Relaxed structures: Sc2Ru3Co

Superlattices of Sc2Ru3Co and Sc2Os3Co were built with (0001) interfaces. Each has n planes of Ru and then n of Os, and n was varied. Indices refer to the conventional cell of the ordered crystal (R-3m). On the cubic axes of the simpler crystal in which Co and Ru aren't told apart, (0001) is of the type {111}. Each stands free: its atoms and lattice relaxed, so the two kinds of layer share one in-plane lattice. The two pure crystals are given unstrained, in the same structure.

Sc2Ru3Co (R-3m), spin-polarized, relaxed in r2SCAN:
{"group": "R-3m", "cell": {"a": 5.128, "c": 12.282}, "sites": [["Co", "3a", 0, 0, 0], ["Ru", "9d", 0, 0.5, 0.5], ["Sc", "6c", 0, 0, 0.3753]]}

Sc2Ru3Co (R-3m), spin-polarized, relaxed in HSE06:
{"group": "R-3m", "cell": {"a": 5.128, "c": 12.413}, "sites": [["Co", "3a", 0, 0, 0], ["Ru", "9d", 0, 0.5, 0.5], ["Sc", "6c", 0, 0, 0.3761]]}

Sc4Os3Ru3Co2 (R-3m), 1 + 1 superlattice, spin-polarized, relaxed in PBEsol:
{"group": "R-3m", "cell": {"a": 5.084, "c": 24.608}, "sites": [["Co", "6c", 0, 0, 0.2495], ["Os", "9e", 0, 0.5, 0], ["Ru", "9d", 0, 0.5, 0.5], ["Sc", "6c", 0, 0, 0.0628], ["Sc", "6c", 0, 0, 0.438]]}

Sc4Os3Ru3Co2 (R-3m), 1 + 1 superlattice, spin-polarized, relaxed in HSE06:
{"group": "R-3m", "cell": {"a": 5.135, "c": 24.936}, "sites": [["Co", "6c", 0, 0, 0.2496], ["Os", "9e", 0, 0.5, 0], ["Ru", "9d", 0, 0.5, 0.5], ["Sc", "6c", 0, 0, 0.062], ["Sc", "6c", 0, 0, 0.4387]]}

Sc4Os3Ru3Co2 (R-3m), 2 + 2 superlattice, spin-polarized, relaxed in r2SCAN:
{"group": "R-3m", "cell": {"a": 5.14, "c": 49.387}, "sites": [["Co", "3a", 0, 0, 0], ["Co", "3b", 0, 0, 0.5], ["Co", "6c", 0, 0, 0.2506], ["Os", "18h", 0.0003, 0.5001, 0.8753], ["Ru", "18h", 0.0004, 0.5002, 0.6253], ["Sc", "6c", 0, 0, 0.0934], ["Sc", "6c", 0, 0, 0.156], ["Sc", "6c", 0, 0, 0.3437], ["Sc", "6c", 0, 0, 0.4057]]}

Sc4Os3Ru3Co2 (R-3m), 2 + 2 superlattice, spin-polarized, relaxed in PBEsol:
{"group": "R-3m", "cell": {"a": 5.084, "c": 49.214}, "sites": [["Co", "3a", 0, 0, 0], ["Co", "3b", 0, 0, 0.5], ["Co", "6c", 0, 0, 0.2507], ["Os", "18h", 0.0003, 0.5001, 0.8753], ["Ru", "18h", 0.0004, 0.5002, 0.6253], ["Sc", "6c", 0, 0, 0.0934], ["Sc", "6c", 0, 0, 0.156], ["Sc", "6c", 0, 0, 0.3437], ["Sc", "6c", 0, 0, 0.4057]]}

Sc2Os3Co (R-3m), spin-polarized, relaxed in PBEsol:
{"group": "R-3m", "cell": {"a": 5.092, "c": 12.393}, "sites": [["Co", "3a", 0, 0, 0], ["Os", "9d", 0, 0.5, 0.5], ["Sc", "6c", 0, 0, 0.3756]]}

Sc2Os3Co (R-3m), spin-polarized, relaxed in HSE06:
{"group": "R-3m", "cell": {"a": 5.143, "c": 12.517}, "sites": [["Co", "3a", 0, 0, 0], ["Os", "9d", 0, 0.5, 0.5], ["Sc", "6c", 0, 0, 0.3767]]}
